Computed properties of Sc4Ru3Pd (I41/amd)

Sc4Ru3Pd was derived from Sc4Ru3Pd (P4/mmm) by rearranging the Ru and Pd atoms into a pattern of space group I41/amd.

Method
The geometry is from r2SCAN (VASP, 450 eV cutoff) under symmetry constraints. Values from PBEsol (Quantum ESPRESSO) and the machine-learned potential PET-MAD-S 1.6 follow a separate relaxation.

Computing times, on virtual CPUs of a shared Intel Xeon server
Method | k-points | One run
r2SCAN (VASP) | 5×5×5 | not given
PBEsol (Quantum ESPRESSO) | 5×5×5 | 4.1 min on 8 CPUs
PET-MAD-S 1.6 | n/a | under 1 s on 1 CPU
One run is the wall time to compute the 16-atom cell from scratch, at fixed geometry with those k-points, plus any analysis of its bands, orbitals and charges, which differs between methods.

The density of states is a broadened average over interpolated bands, and can be 20% or more from the value at the Fermi level itself. The k-mesh alone can make changes of about 3% in the density of states, so its trend here is hardly resolved.

Structure
The crystal is tetragonal (I41/amd). Its primitive cell in extended XYZ format, in Å:
16
Lattice="-4.554 4.554 0 -4.554 -4.554 0 4.554 0 6.4242" pbc="T T T"
Sc -4.515 -2.316 1.566
Sc -4.593 2.316 1.566
Sc -0.039 2.238 4.778
Sc 0.039 -2.238 4.778
Sc -6.87 0.039 1.566
Sc -2.238 -0.039 1.566
Sc 2.238 -0.039 4.778
Sc -2.238 0.039 4.778
Ru -4.554 0 6.362
Ru 0 0 6.406
Ru 0 0 3.172
Ru -2.277 2.277 6.384
Ru -2.277 -2.277 3.194
Ru -2.277 2.277 3.15
Pd -4.554 0 3.172
Pd -2.277 -2.277 6.384

Properties
Formation energy (eV/atom): r2SCAN gives −0.725, PBEsol gives −0.657, PET-MAD-S 1.6 gives −0.742
Volume per atom (Å³): r2SCAN gives 16.65, PBEsol gives 16.12, PET-MAD-S 1.6 gives 16.58
Bulk modulus (GPa): PET-MAD-S 1.6 gives 123
Density of states within 0.4 eV of E_F (states/eV per atom): r2SCAN gives 0.54, PBEsol gives 0.59

It has no band gap in r2SCAN, and the states at the Fermi level are mainly Ru d and Sc d.

Stability
At 0 K, PET-MAD-S 1.6 finds no imaginary vibration in a supercell of 64 atoms. In r2SCAN another ordering, of space group Cmmm, lies 12 meV/atom lower.